Relaxed structures: Cr6RuIrN2

Biaxial strain was applied to Cr6RuIrN2 in the (001) plane. Positive strain is tensile. The atoms and the rest of the lattice relaxed, so that the only stress is the imposed one.

Cr6RuIrN2 (P4/mmm), +1% biaxial strain in the (001) plane, relaxed in PBE (VASP):
{"group": "P4/mmm", "cell": {"a": 3.846, "c": 7.575}, "sites": [["Cr", "1c", 0.5, 0.5, 0], ["Cr", "1d", 0.5, 0.5, 0.5], ["Cr", "4i", 0, 0.5, 0.2504], ["Ir", "1a", 0, 0, 0], ["N", "2h", 0.5, 0.5, 0.2506], ["Ru", "1b", 0, 0, 0.5]]}

Cr6RuIrN2 (P4/mmm), +2% biaxial strain in the (001) plane, relaxed in PBE (VASP):
{"group": "P4/mmm", "cell": {"a": 3.884, "c": 7.533}, "sites": [["Cr", "1c", 0.5, 0.5, 0], ["Cr", "1d", 0.5, 0.5, 0.5], ["Cr", "4i", 0, 0.5, 0.2504], ["Ir", "1a", 0, 0, 0], ["N", "2h", 0.5, 0.5, 0.2505], ["Ru", "1b", 0, 0, 0.5]]}

Cr6RuIrN2 (P4/mmm), +3% biaxial strain in the (001) plane, relaxed in PBE (VASP):
{"group": "P4/mmm", "cell": {"a": 3.922, "c": 7.494}, "sites": [["Cr", "1c", 0.5, 0.5, 0], ["Cr", "1d", 0.5, 0.5, 0.5], ["Cr", "4i", 0, 0.5, 0.2502], ["Ir", "1a", 0, 0, 0], ["N", "2h", 0.5, 0.5, 0.2504], ["Ru", "1b", 0, 0, 0.5]]}

Cr6RuIrN2 (P4/mmm), +3% biaxial strain in the (001) plane, other dimensions held, relaxed in PBE (VASP):
{"group": "P4/mmm", "cell": {"a": 3.922, "c": 7.619}, "sites": [["Cr", "1c", 0.5, 0.5, 0], ["Cr", "1d", 0.5, 0.5, 0.5], ["Cr", "4i", 0, 0.5, 0.2502], ["Ir", "1a", 0, 0, 0], ["N", "2h", 0.5, 0.5, 0.2505], ["Ru", "1b", 0, 0, 0.5]]}
